Relaxed structures: Ga2O3

Films of Ga2O3 with (0001) faces were cut to different thicknesses. Each has the bulk's composition, and bare surfaces. The in-plane lattice was held at the bulk's, and all atoms relaxed.

The (0001) surface of Ga2O3 (R-3c), 4.5 Å film, relaxed in r2SCAN (VASP):
10
Lattice="4.9978 0 0 -2.4989 4.3283 0 0 0 16.8787" pbc="T T F"
Ga 2.499 1.443 7.023
O -0.735 1.443 7.313
O 1.617 2.97 7.313
O -0.882 4.243 7.313
Ga 0 0 8.439
Ga 0 2.886 8.439
O 0.735 1.443 9.566
O -1.617 2.97 9.566
O 0.882 4.243 9.566
Ga 2.499 1.443 9.856

The (0001) surface of Ga2O3 (R-3c), 4.5 Å film, relaxed in LDA (GPAW):
10
Lattice="5.0022 0 0 -2.5011 4.332 0 0 0 16.8787" pbc="T T F"
Ga 2.501 1.444 7.036
O -0.707 1.444 7.298
O 1.604 2.998 7.298
O -0.897 4.222 7.298
Ga 0 0 8.439
Ga 0 2.888 8.439
O 0.707 1.444 9.58
O -1.604 2.998 9.58
O 0.897 4.222 9.58
Ga 2.501 1.444 9.843

The (0001) surface of Ga2O3 (R-3c), 6.7 Å film, relaxed in r2SCAN (VASP):
15
Lattice="4.9978 0 0 -2.4989 4.3283 0 0 0 19.1216" pbc="T T F"
O -0.721 1.389 7.308
Ga 2.499 1.443 7.284
O 1.656 3.01 7.308
O -0.936 4.258 7.308
Ga 0 2.886 8.206
Ga 0 0 8.508
O 0.791 1.516 9.561
O -1.582 2.886 9.561
O 0.791 4.255 9.561
Ga 2.499 1.443 10.614
Ga 0 2.886 10.916
Ga 0 0 11.837
O 1.778 0.054 11.813
O 4.062 1.513 11.813
O 1.656 2.761 11.813

The (0001) surface of Ga2O3 (R-3c), 6.7 Å film, relaxed in LDA (GPAW):
15
Lattice="5.0022 0 0 -2.5011 4.332 0 0 0 19.1216" pbc="T T F"
O -0.696 1.381 7.296
O 1.653 3.038 7.296
O -0.957 4.245 7.296
Ga 2.501 1.444 7.371
Ga 0 2.888 8.214
Ga 0 0 8.5
O 0.793 1.514 9.561
O -1.586 2.888 9.561
O 0.793 4.262 9.561
Ga 2.501 1.444 10.622
Ga 0 2.888 10.907
Ga 0 0 11.751
O 1.805 0.063 11.826
O 4.045 1.531 11.826
O 1.653 2.738 11.826

The (0001) surface of Ga2O3 (R-3c), 9.0 Å film, relaxed in r2SCAN (VASP):
20
Lattice="4.9978 0 0 -2.4989 4.3283 0 0 0 21.3645" pbc="T T F"
Ga 2.499 1.443 7.205
O -0.723 1.376 7.296
O 1.669 3.014 7.296
O -0.945 4.267 7.296
Ga 0 2.886 8.173
Ga 0 0 8.549
O 0.78 1.548 9.539
O -1.549 2.879 9.539
O 0.768 4.23 9.539
Ga 2.499 1.443 10.443
Ga 0 2.886 10.921
O 1.73 0.098 11.826
O 4.048 1.45 11.826
O 1.719 2.781 11.826
Ga 0 0 12.816
Ga 2.499 1.443 13.192
O 3.444 0.062 14.068
O 0.83 1.315 14.068
O 3.222 2.952 14.068
Ga 0 2.886 14.16

The (0001) surface of Ga2O3 (R-3c), 9.0 Å film, relaxed in LDA (GPAW):
20
Lattice="5.0022 0 0 -2.5011 4.332 0 0 0 21.3645" pbc="T T F"
O -0.696 1.36 7.287
Ga 2.501 1.444 7.27
O 1.671 3.049 7.287
O -0.975 4.255 7.287
Ga 0 2.888 8.175
Ga 0 0 8.556
O 0.781 1.556 9.54
O -1.545 2.877 9.54
O 0.763 4.231 9.54
Ga 2.501 1.444 10.46
Ga 0 2.888 10.904
O 1.738 0.101 11.825
O 4.046 1.455 11.825
O 1.72 2.776 11.825
Ga 0 0 12.809
Ga 2.501 1.444 13.19
O 3.476 0.077 14.077
O 0.83 1.283 14.077
Ga 0 2.888 14.094
O 3.197 2.972 14.077
